Relaxed structures: InGaAlAs3

A uniaxial stress strained InGaAlAs3 along [001]. Positive strain is tensile. Indices refer to the conventional cell of the ordered crystal (Cm). The atoms and the rest of the lattice relaxed, so that the only stress is the imposed one.

InGaAlAs3 (Cm), -1% uniaxial strain along [001], relaxed in PBEsol (VASP):
{"group": "Cm", "cell": {"a": 13.622, "b": 4.119, "c": 5.751, "beta": 114.94}, "sites": [["Al", "2a", 0.3354, 0, 0.3359], ["As", "2a", 0.1666, 0, 0.943], ["As", "2a", 0.3415, 0.5, 0.5786], ["As", "2a", 0.492, 0, 0.2293], ["Ga", "2a", 0.4979, 0.5, 0.9977], ["In", "2a", 0.1666, 0.5, 0.6655]]}

InGaAlAs3 (Cm), -0.5% uniaxial strain along [001], relaxed in PBEsol (VASP):
{"group": "Cm", "cell": {"a": 13.615, "b": 4.111, "c": 5.78, "beta": 115.09}, "sites": [["Al", "2a", 0.3354, 0, 0.336], ["As", "2a", 0.1666, 0, 0.9428], ["As", "2a", 0.3416, 0.5, 0.5788], ["As", "2a", 0.492, 0, 0.2292], ["Ga", "2a", 0.4979, 0.5, 0.9976], ["In", "2a", 0.1665, 0.5, 0.6655]]}

InGaAlAs3 (Cm), +0.5% uniaxial strain along [001], relaxed in PBEsol (VASP):
{"group": "Cm", "cell": {"a": 13.602, "b": 4.098, "c": 5.838, "beta": 115.38}, "sites": [["Al", "2a", 0.3355, 0, 0.3361], ["As", "2a", 0.1667, 0, 0.9427], ["As", "2a", 0.3415, 0.5, 0.5791], ["As", "2a", 0.4919, 0, 0.2291], ["Ga", "2a", 0.4979, 0.5, 0.9975], ["In", "2a", 0.1665, 0.5, 0.6655]]}

InGaAlAs3 (Cm), +1% uniaxial strain along [001], relaxed in PBEsol (VASP):
{"group": "Cm", "cell": {"a": 13.597, "b": 4.091, "c": 5.867, "beta": 115.53}, "sites": [["Al", "2a", 0.3355, 0, 0.3362], ["As", "2a", 0.1667, 0, 0.9426], ["As", "2a", 0.3415, 0.5, 0.5792], ["As", "2a", 0.4919, 0, 0.2291], ["Ga", "2a", 0.4979, 0.5, 0.9975], ["In", "2a", 0.1664, 0.5, 0.6655]]}

InGaAlAs3 (Cm), +1% uniaxial strain along [001], other dimensions held, relaxed in PBEsol (VASP):
{"group": "Cm", "cell": {"a": 13.633, "b": 4.105, "c": 5.867, "beta": 115.46}, "sites": [["Al", "2a", 0.3355, 0, 0.3361], ["As", "2a", 0.1667, 0, 0.9425], ["As", "2a", 0.3415, 0.5, 0.5791], ["As", "2a", 0.492, 0, 0.2292], ["Ga", "2a", 0.4979, 0.5, 0.9975], ["In", "2a", 0.1665, 0.5, 0.6656]]}
